Relaxed structures: NbMnFe

Superlattices of NbMnFe and TaMnFe were built with (001) interfaces. Each has n planes of Nb and then n of Ta, and n was varied. Each stands free: its atoms and lattice relaxed, so the two kinds of layer share one in-plane lattice. The two pure crystals are given unstrained, in the same structure.

TaNbMn2Fe2 (Imm2), 1 + 1 superlattice, relaxed in PBEsol (VASP):
{"group": "Imm2", "cell": {"a": 4.653, "b": 4.804, "c": 6.692}, "sites": [["Fe", "4d", 0, 0.2507, 0.0004], ["Mn", "4c", 0.249, 0.5, 0.2498], ["Nb", "2b", 0, 0.5, 0.6231], ["Ta", "2a", 0, 0, 0.3765]]}

TaNbMn2Fe2 (Pmma), 2 + 2 superlattice, relaxed in PBEsol (VASP):
{"group": "Pmma", "cell": {"a": 4.653, "b": 4.805, "c": 6.692}, "sites": [["Fe", "4k", 0.25, 0.2505, 0.2491], ["Mn", "2a", 0, 0, 0], ["Mn", "2d", 0, 0.5, 0.5], ["Nb", "2e", 0.25, 0, 0.6258], ["Ta", "2f", 0.25, 0.5, 0.8724]]}

TaMnFe (Imma), relaxed in PBEsol (VASP):
{"group": "Imma", "cell": {"a": 4.654, "b": 4.8, "c": 6.695}, "sites": [["Fe", "4a", 0, 0, 0], ["Mn", "4c", 0.25, 0.25, 0.25], ["Ta", "4e", 0, 0.25, 0.623]]}
